Tetragonal TiMn2Ga from first principles

TiMn2Ga was built from TiMn2Al (P4/mmm) by replacing Al by Ga.

PBEsol: plane-wave DFT (VASP), gave the structure
MACE-MPA-0: machine-learned potential, relaxed for itself
WC: plane-wave DFT with the Wu-Cohen GGA (GPAW), relaxed for itself

Computing times, on virtual CPUs of a shared AMD EPYC server
Method | k-points | One run
PBEsol (VASP) | 9×9×13 | not given
WC (GPAW) | 9×9×13 | 1.9 min on 4 CPUs
TM (VASP) | 9×9×13 | not given
MACE-MPA-0 | n/a | under 1 s on 1 CPU
PBEsol+DMFT (w2dynamics) | 18×14×14 | not given
One run is the wall time to compute the 4-atom cell from scratch, at fixed geometry with those k-points, plus any analysis of its bands, orbitals and charges, which differs between methods. DMFT's k-points and times are for primitive cells, which can have fewer atoms, and one run covers its bands and all the iterations of its loop.

The formation energy's elemental references include antiferromagnetic fcc Mn. The Fermi velocity is from interpolated bands, which at times puts it 10 to 20% too low. The density of states is a broadened average over interpolated bands, and can be 20% or more from the value at the Fermi level itself. Bulk TiMn2Ga was computed with parallel spins. At its relaxed geometry under PBEsol, one antiparallel start ends about 80 meV per magnetic atom higher, and no other order was tried.

Property | Method and value
Formation energy (eV/atom) | MACE-MPA-0 gives −0.300, WC gives −0.290
Spin moment per atom (μB) | WC gives 0.73
Volume per atom (Å³) | MACE-MPA-0 gives 13.45, WC gives 12.76
Bulk modulus (GPa) | MACE-MPA-0 gives 120
Density of states at E_F (states/eV per atom) | WC gives 0.52
Mean Fermi velocity (10⁵ m/s) | WC gives 2.5

Dynamical mean-field theory (PBEsol+DMFT in w2dynamics; U = 6 eV and J = 0.76 eV on Mn d; U = 3.7 eV and J = 0.57 eV on Ti d) describes the paramagnet at 600 K. Such results depend on U and J. The paramagnet is a metal whose quasiparticles are damped, so its mass enhancement is rough. It has a mass enhancement of 2.9 and unscreened d moments of up to 1.4 μB.

At 0 K, PBEsol finds no imaginary vibration at the zone centre.

The crystal is tetragonal (P4/mmm). Its primitive cell in extended XYZ format, in Å:
4
Lattice="4.0067 0 0 0 4.0067 0 0 0 3.1427" pbc="T T T"
Ga 2.003 2.003 0
Ti 0 0 0
Mn 0 2.003 1.571
Mn 2.003 0 1.571